Relaxed structures: Gd2Si2O7

One point defect at a time was put into Gd2Si2O7: O vacancy (site 1 of 3); O vacancy (site 3 of 3); Si vacancy. The perfect cell has 33 atoms. Its lattice was held, and the atoms relaxed.

A neutral O vacancy (site 1 of 3) in Gd2Si2O7 (C2/m), 33-atom cell, spin-polarized, relaxed in PBEsol:
{"group": "C2/m", "cell": {"a": 12.841, "b": 9.084, "c": 7.59, "beta": 95.74}, "sites": [["Gd", "4h", 0, 0.1928, 0.5], ["Gd", "8j", 0.1709, 0.3082, 0.1692], ["O", "4i", 0.0428, 0, 0.6914], ["O", "4i", 0.1126, 0.5, 0.9903], ["O", "4i", 0.1646, 0.5, 0.6654], ["O", "4i", 0.2248, 0.5, 0.3434], ["O", "8j", 0.0069, 0.3523, 0.2686], ["O", "8j", 0.1608, 0.1459, 0.9459], ["O", "8j", 0.1633, 0.1488, 0.3998], ["Si", "4i", 0.0631, 0.5, 0.7833], ["Si", "4i", 0.0835, 0, 0.9051], ["Si", "4i", 0.2326, 0, 0.4473]]}

A neutral O vacancy (site 3 of 3) in Gd2Si2O7 (C2/m), 33-atom cell, spin-polarized, relaxed in PBEsol:
32
Lattice="5.9914 0 4.6595 4.4284 -4.5421 -4.649 4.4284 4.5421 -4.649" pbc="T T T"
Si 9.838 0.071 -7.395
O 8.37 -0.527 -6.677
Si 6.773 -0.127 -6.482
O 10.807 0.046 -6.013
O 6.299 -1.437 -5.586
O 6.557 1.271 -5.644
Gd 8.063 -2.671 -4.846
Gd 4.462 1.78 -4.674
Gd 7.873 2.834 -4.603
O 9.43 -1.35 -3.628
O 9.299 1.344 -3.565
O 5.849 3.238 -3.638
O 4.977 0 -3.315
O 12.023 -0.01 -3.274
Si 9.04 -0.041 -2.72
O 7.434 -0.176 -2.39
Si 5.862 -0.039 -1.948
O 9.832 -0.029 -1.294
O 2.88 0.052 -1.324
O 5.646 1.341 -1.089
O 9.041 3.246 -1.129
O 8.934 -3.151 -1.018
O 5.49 -1.345 -1.03
Gd 6.895 -2.788 0.021
Gd 7.024 2.833 -0.048
Gd 10.328 -1.799 0.096
O 8.433 1.401 1.034
O 8.292 -1.298 1.071
O 4.035 0.152 1.269
Si 8.043 0.079 1.925
O 6.452 0.194 2.3
Si 4.857 0.1 2.683
